Crystal record: Zr2TiTaSi8 (P2)

The starting structure is that of TiSi2 (Fddd), with 1/2 of the Ti replaced by Zr and 1/4 of the Ti replaced by Ta in one ordered arrangement.

We optimised the atoms and lattice with plane-wave PBEsol in VASP, keeping the symmetry. For comparison we relaxed it with the machine-learned potential MACE-MPA-0.

Computing times, on virtual CPUs of a shared server
Method | k-points | One run
PBEsol (VASP) | 8×4×8 | 6.4 min on 2 CPUs
MACE-MPA-0 | n/a | under 1 s on 1 CPU
One run is the wall time to compute the 12-atom cell from scratch, at fixed geometry with those k-points, plus any analysis of its bands, orbitals and charges, which differs between methods.

The density of states is a broadened average over interpolated bands, and can be 20% or more from the value at the Fermi level itself. The k-mesh alone can make changes of about 3% in the density of states, so its trend here is hardly resolved.

The crystal is monoclinic (P2). Its primitive cell in extended XYZ format, in Å:
12
Lattice="-2.3891 0 4.2587 0 -8.7292 0 4.8804 0 0.0002" pbc="T T T"
Si 2.428 -4.412 1.463
Si 0.063 -4.412 2.796
Si 1.199 -6.519 3.591
Si 1.292 -6.519 0.668
Si -1.242 -8.675 3.57
Si 3.733 -8.675 0.688
Si -0.055 -2.215 1.462
Si 2.546 -2.215 2.797
Ti -1.195 -6.53 2.129
Zr 2.44 -2.199 0
Zr 1.246 -8.718 2.129
Ta 0 -4.379 0

Method | Formation energy (eV/atom) | Volume per atom (Å³) | Bulk modulus (GPa) | Density of states within 0.4 eV of E_F (states/eV per atom)
PBEsol | −0.633 | 15.12 | n/a | 0.26
MACE-MPA-0 | −0.502 | 15.27 | 163 | n/a

It has no band gap in PBEsol, and the states at the Fermi level are mainly Zr d, Ti d and Si p.

At 0 K, MACE-MPA-0 finds no imaginary vibration in a supercell of 48 atoms.